Tetragonal LiBiNb2O6 from first principles

LiBiNb2O6 was derived from LiBiSn2O6 (P4/mmm; itself made from PbTiO3 by substitution) by replacing Sn by Hf, then replacing Hf by Nb.

How was it computed?
The DFT code relaxed the cell in PBE, with the DFT code's soft PAW datasets, plane waves to 420 eV, Gaussian smearing of 0.1 eV. A copy was also relaxed with the machine-learned potential SevenNet-l3i5.

Computing times, on virtual CPUs of a shared Intel Xeon (Granite Rapids) server
Method | k-points | One run
PBE | 8×8×4 | 42 s on 1 CPU
r2SCAN | 8×8×4 | 28 s on 1 CPU
HSE06 | 4×4×2 | 2.5 min on 1 CPU
SevenNet-l3i5 | n/a | 1 s on 1 CPU
One run is the wall time to compute the 10-atom cell from scratch, at fixed geometry with those k-points, plus any analysis of its bands, orbitals and charges, which differs between methods.

A machine-learned potential finds that this structure, once disturbed, distorts and gains at least 111 meV per atom. PBE: This metal's shear constants change too much with the k-mesh or smearing to give. The density of states is a broadened average over interpolated bands, and can be 20% or more from the value at the Fermi level itself.

What does the calculation predict?
Property | Method and value
Formation energy (eV/atom) | PBE gives −2.015, SevenNet-l3i5 gives −1.973
Volume per atom (Å³) | PBE gives 13.07, SevenNet-l3i5 gives 13.22
Density of states at E_F (states/eV per atom) | PBE gives 0.41
Highest phonon at Γ (cm⁻¹) | PBE gives 670, SevenNet-l3i5 gives 709

It has no band gap in PBE, and the states at the Fermi level are mainly Nb d and Bi p.

What is known of its stability?
At 0 K, PBE finds it unstable against strain.

Where are the atoms?
{"space_group": "P4/mmm (No. 123)", "abc_angstrom": [4.009, 4.009, 8.134], "angles": [90, 90, 90], "sites": [["Li", "1b", 0, 0, 0.5], ["O", "4i", 0, 0.5, 0.2546], ["O", "1c", 0.5, 0.5, 0], ["O", "1d", 0.5, 0.5, 0.5], ["Nb", "2h", 0.5, 0.5, 0.2597], ["Bi", "1a", 0, 0, 0]]}